Crystal record: P3Se2S (P-3m1)

This crystal was derived from Bi3Se2S (P-3m1; itself made from BiSe by substitution) by replacing Bi by P.

GPAW relaxed the cell in PBEsol, with GPAW's PBE PAW data sets, plane waves to 550 eV, Gaussian smearing of 0.1 eV. A copy was also relaxed with the machine-learned potential PET-MAD-S 1.6.

Computing times, on virtual CPUs of a shared server
Method | k-points | One run
PBEsol (GPAW) | 11×11×5 | 64 s on 2 CPUs
PET-MAD-S 1.6 | n/a | under 1 s on 1 CPU
One run is the wall time to compute the 6-atom cell from scratch, at fixed geometry with those k-points, plus any analysis of its bands, orbitals and charges, which differs between methods.

The cell's proportions changed by 27% as it relaxed. A machine-learned potential finds that this structure, once disturbed, distorts and gains at least 186 meV per atom. The density of states is a broadened average over interpolated bands, and can be 20% or more from the value at the Fermi level itself. In a related crystal, the density of states at E_F still moved on a denser k-mesh. The formation energy's elemental references include orthorhombic P and the S8 molecule.

The crystal is trigonal (P-3m1). Its primitive cell in POSCAR format:
P3Se2S
1.0
3.6453 0 0
-1.8227 3.1569 0
0 0 9.0814
S Se P
1 2 3
Direct
0 0 0.5
0.6667 0.3333 0.1745
0.3333 0.6667 0.8255
0.6667 0.3333 0.6548
0.3333 0.6667 0.3452
0 0 0

Method | Formation energy (eV/atom) | Volume per atom (Å³) | Bulk modulus (GPa) | Density of states at E_F (states/eV per atom)
PBEsol | 0.214 | 17.42 | n/a | 0.51
PET-MAD-S 1.6 | 0.440 | 18.01 | 85 | n/a

It has no band gap in PBEsol.

At 0 K, PET-MAD-S 1.6 finds it unstable, with imaginary vibration in a supercell of 24 atoms (down to 135i cm⁻¹). In PBEsol it is unstable against its elements.